Trigonal CaZn7S5Se3 from first principles

This crystal was built from MgZn7S5Se3 (P3m1; itself made from ZnS by substitution) by replacing Mg by Ca.

How was it computed?
We optimised the atoms and lattice with plane-wave r2SCAN, keeping the symmetry. We then ran the hybrid HSE06 on the result. For comparison we relaxed it with PBEsol.

Computing times, on virtual CPUs of a shared AMD EPYC server
Method | k-points | One run
r2SCAN | 7×7×1 | 63 s on 1 CPU
PBEsol | 7×7×1 | 46 s on 1 CPU
r2SCAN+rVV10 | 7×7×1 | 36 s on 1 CPU
HSE06 | 4×4×1 | 58 s on 2 CPUs
DSH | 4×4×1 | 76 s on 2 CPUs
One run is the wall time to compute the 16-atom cell from scratch, at fixed geometry with those k-points, plus any analysis of its bands, orbitals and charges, which differs between methods. One run of DSH leaves out the run for its permittivity.

A machine-learned potential finds that this structure, once disturbed, distorts and gains at least 18 meV per atom. The formation energy's elemental references include the S8 molecule.

What does the calculation predict?
Property | r2SCAN | HSE06 | PBEsol
Band gap (eV) | 1.86 | 2.41 | 1.31
Formation energy (eV/atom) | −1.023 | n/a | −0.845
Volume per atom (Å³) | 21.87 | n/a | 21.43
Harmonic-mean electron mass (m_e) | 0.204 | n/a | 0.162
Harmonic-mean hole mass (m_e) | 0.46 | n/a | 0.39
Long-wavelength refractive index | n/a | n/a | 2.50

In r2SCAN the gap is direct; the valence edge is mainly Se p; the conduction edge is mainly Zn s and S s.

What is known of its stability?
At 0 K, PBEsol finds a vibration that is very soft or unstable.

Where are the atoms?
The crystal is trigonal (P3m1). Its primitive cell in extended XYZ format, in Å:
16
Lattice="3.9208 0 0 -1.9604 3.3955 0 0 0 26.2832" pbc="T T T"
Ca 0 0 0.145
S 0 2.264 5.998
S 0 2.264 21.825
S 0 2.264 12.38
S 1.96 1.132 18.753
S 0 0 2.906
Zn 0 2.264 19.486
Zn 0 2.264 3.67
Zn 1.96 1.132 22.537
Zn 1.96 1.132 6.72
Zn 0 2.264 10.054
Zn 0 0 13.1
Zn 1.96 1.132 16.427
Se 0 0 15.55
Se 1.96 1.132 24.979
Se 1.96 1.132 9.175